InAl4 (R-3m)

The starting structure is that of Al (Fm-3m), with 1/5 of the Al replaced by In in one ordered arrangement.

How was it computed?
VASP relaxed the cell in PBE, with PBE PAW potentials (Al, In_d), a 450 eV cutoff, Gaussian smearing of 0.1 eV. A copy was also relaxed with the machine-learned potential PET-OMat-S.

Computing times, on virtual CPUs of a shared server
Method | k-points | One run
PBE (VASP) | 15×15×15 | 2.6 min on 2 CPUs
r2SCAN (VASP) | 15×15×15 | 9.8 min on 2 CPUs
PET-OMat-S | n/a | under 1 s on 1 CPU
One run is the wall time to compute the 5-atom cell from scratch, at fixed geometry with those k-points, plus any analysis of its bands, orbitals and charges, which differs between methods.

A machine-learned potential finds that this structure, once disturbed, distorts and gains at least 28 meV per atom. The density of states is a broadened average over interpolated bands, and can be 20% or more from the value at the Fermi level itself.

What does the calculation predict?
Property | Method and value
Formation energy (eV/atom) | PBE gives 0.109, PET-OMat-S gives 0.102
Volume per atom (Å³) | PBE gives 18.86, PET-OMat-S gives 18.91
Bulk modulus (GPa) | PET-OMat-S gives 57
Density of states at E_F (states/eV per atom) | PBE gives 0.44

It has no band gap in PBE, and the states at the Fermi level are mainly Al p and Al s.

What is known of its stability?
At 0 K, PET-OMat-S finds it unstable, with imaginary vibration in a supercell of 80 atoms (down to 44i cm⁻¹). In PBE it is unstable against its elements.

Where are the atoms?
data_InAl4
_symmetry_space_group_name_H-M 'R-3m'
_symmetry_Int_Tables_number 166
_cell_length_a 3.005
_cell_length_b 3.005
_cell_length_c 36.178
_cell_angle_alpha 90
_cell_angle_beta 90
_cell_angle_gamma 120
loop_
_atom_site_label
_atom_site_fract_x
_atom_site_fract_y
_atom_site_fract_z
Al1 0 0 0.0925
Al2 0 0 0.3027
In1 0 0 0.5